Relaxed structures: RuCo

Films of RuCo with (10-10) faces were cut to different thicknesses. Each has the bulk's composition, and bare surfaces. The in-plane lattice was held at the bulk's, and all atoms relaxed.

The (10-10) surface of RuCo (P-3m1), 4.6 Å film, spin-polarized, relaxed in PBE (VASP):
8
Lattice="2.6556 0 0 0 8.1821 0 0 0 16.066" pbc="T T F"
Ru 1.328 7.115 6.574
Co 1.328 3.127 6.75
Ru 0 1.022 7.246
Co 0 5.061 7.278
Co 0 3.121 8.788
Ru 0 7.16 8.82
Co 1.328 5.055 9.316
Ru 1.328 1.067 9.492

The (10-10) surface of RuCo (P-3m1), 6.9 Å film, spin-polarized, relaxed in PBE (VASP):
12
Lattice="2.6556 0 0 0 8.1821 0 0 0 18.3655" pbc="T T F"
Ru 1.328 7.087 6.538
Co 1.328 3.137 6.782
Ru 0 1.018 7.234
Co 0 5.053 7.347
Co 0 3.11 8.841
Ru 0 7.134 8.794
Co 1.328 5.072 9.524
Ru 1.328 1.048 9.571
Co 1.328 3.129 11.018
Ru 1.328 7.164 11.132
Co 0 5.046 11.583
Ru 0 1.095 11.828

The (10-10) surface of RuCo (P-3m1), 9.2 Å film, spin-polarized, relaxed in PBE (VASP):
16
Lattice="2.6556 0 0 0 8.1821 0 0 0 20.665" pbc="T T F"
Ru 1.328 7.065 6.519
Co 1.328 3.135 6.794
Ru 0 1.01 7.231
Co 0 5.042 7.393
Ru 0 7.124 8.767
Co 0 3.119 8.869
Ru 1.328 1.044 9.531
Co 1.328 5.071 9.577
Co 1.328 3.111 11.088
Ru 1.328 7.138 11.134
Co 0 5.063 11.796
Ru 0 1.058 11.898
Co 0 3.14 13.272
Ru 0 7.172 13.434
Co 1.328 5.047 13.871
Ru 1.328 1.117 14.146
